Monoclinic Zr2NbWN4 from first principles

This crystal was modelled from Zr2TiWN4 (C2/m; itself made from ZrTiN2 by substitution) by replacing Ti by Nb.

Method
The geometry is from r2SCAN (VASP, 520 eV cutoff) under symmetry constraints. Single-point runs followed with RPA@r2SCAN (VASP). Values from PBEsol (GPAW) and the machine-learned potential SevenNet-l3i5 follow a separate relaxation.

Computing times, on virtual CPUs of a shared Intel Xeon server
Method | k-points | One run
r2SCAN (VASP) | 11×11×6 | not given
PBEsol (GPAW) | 11×11×6 | 4.5 min on 8 CPUs
RPA@r2SCAN (VASP) | n/a | not given
SevenNet-l3i5 | n/a | under 1 s on 1 CPU
PBEsol+DMFT (w2dynamics) | 12×12×6 | not given
One run is the wall time to compute the 8-atom cell from scratch, at fixed geometry with those k-points, plus any analysis of its bands, orbitals and charges, which differs between methods. The RPA's time for a cell covers about twenty starts of its program, on the primitive cell and several k-meshes, which count as one run. DMFT's k-points and times are for primitive cells, which can have fewer atoms, and one run covers its bands and all the iterations of its loop.

A machine-learned potential finds that this structure, once disturbed, distorts and gains at least 19 meV per atom. The RPA's numerical error is about 5 meV per atom in a crystal with a clear gap and 15 in one without, or at times three times that, so it doesn't resolve smaller differences. The density of states is a broadened average over interpolated bands, and can be 20% or more from the value at the Fermi level itself.

Structure
data_Zr2NbWN4
_symmetry_space_group_name_H-M 'C2/m'
_symmetry_Int_Tables_number 12
_cell_length_a 10.397
_cell_length_b 3.164
_cell_length_c 5.536
_cell_angle_alpha 90
_cell_angle_beta 100.63
_cell_angle_gamma 90
loop_
_atom_site_label
_atom_site_fract_x
_atom_site_fract_y
_atom_site_fract_z
N1 0.1218 0 0.3675
N2 0.3775 0 0.1202
Nb1 0 0 0
Zr1 0.242 0 0.7445
W1 0 0.5 0.5

Properties
Property | r2SCAN | PBEsol | RPA@r2SCAN | SevenNet-l3i5
Formation energy (eV/atom) | −1.266 | −1.310 | −1.158 | −1.045
Volume per atom (Å³) | 11.19 | 10.87 | n/a | 11.54
Bulk modulus (GPa) | n/a | n/a | n/a | 266
Density of states at E_F (states/eV per atom) | 0.31 | 0.34 | n/a | n/a

It has no band gap in r2SCAN, and the states at the Fermi level are mainly Zr d, Nb d and W d. Dynamical mean-field theory (PBEsol+DMFT in w2dynamics; U = 3.1 eV and J = 0.48 eV on Nb d; a static U of 6 eV on N p) describes the paramagnet at 600 K. Such results depend on U and J, and some true Mott insulators stay metals. The paramagnet is a Fermi liquid. It has a mass enhancement of 1.0 and no large unscreened d moment.

Stability
At 0 K, SevenNet-l3i5 finds it unstable, with imaginary vibration at the zone centre (down to 45i cm⁻¹).